Computed properties of In4SiGe3P4 (Cm)

In4SiGe3P4 was derived from AlSiP (R3m) by replacing 75% of the Si by Ge in an ordered pattern, then replacing Al by In.

Method
We optimised the atoms and lattice with plane-wave r2SCAN in our DFT code, keeping the symmetry. For comparison we relaxed it with the hybrid HSE06 (our DFT code) and PBEsol (our DFT code).

Computing times, on virtual CPUs of a shared AMD EPYC server
Method | k-points | One run
r2SCAN (our DFT code) | 8×5×8 | 2.2 min on 2 CPUs
r2SCAN (VASP) | 8×5×8 | not given
PBEsol (our DFT code) | 8×5×8 | 3 min on 1 CPU
Hartree-Fock (our DFT code) | 4×3×4 | 3.2 min on 2 CPUs
HSE06 (our DFT code) | 8×5×8 | 85 s on 16 CPUs
One run is the wall time to compute the 12-atom cell from scratch, at fixed geometry with those k-points, plus any analysis of its bands, orbitals and charges, which differs between methods. Semilocal runs correct the energies, forces and stresses of Hartree-Fock (our DFT code) for a coarse k-mesh, and a single run's time leaves them out.

The formation energy's elemental references include orthorhombic P.

Structure
data_In4SiGe3P4
_symmetry_space_group_name_H-M 'Cm'
_symmetry_Int_Tables_number 8
_cell_length_a 20.468
_cell_length_b 4.093
_cell_length_c 7.088
_cell_angle_alpha 90
_cell_angle_beta 96.63
_cell_angle_gamma 90
loop_
_atom_site_label
_atom_site_fract_x
_atom_site_fract_y
_atom_site_fract_z
In1 0.0014 0 0.001
In2 0.5042 0 0.501
In3 0.8317 0 0.2778
In4 0.332 0 0.7768
Ge1 0.671 0 0.8872
Ge2 0.1705 0 0.3932
Ge3 0.132 0 0.0435
Si1 0.6336 0 0.5449
P1 0.7867 0 0.9285
P2 0.2862 0 0.4291
P3 0.9563 0 0.3204
P4 0.4564 0 0.8173

Properties
Property | r2SCAN | HSE06 | PBEsol
Band gap (eV) | 0.56 | 0.92 | 0.24
Formation energy (eV/atom) | −0.197 | −0.171 | −0.095
Volume per atom (Å³) | 24.58 | 24.56 | 24.30
Bulk modulus (GPa) | n/a | n/a | 67

In r2SCAN the gap is direct; the valence edge is mainly P p and Ge p. Hartree-Fock typically makes a semiconductor's gap 5.9 eV too wide. Hartree-Fock in our DFT code disagrees on the band gap, giving 6.13 eV.

Stability
At 0 K, PBEsol finds no imaginary vibration at the zone centre.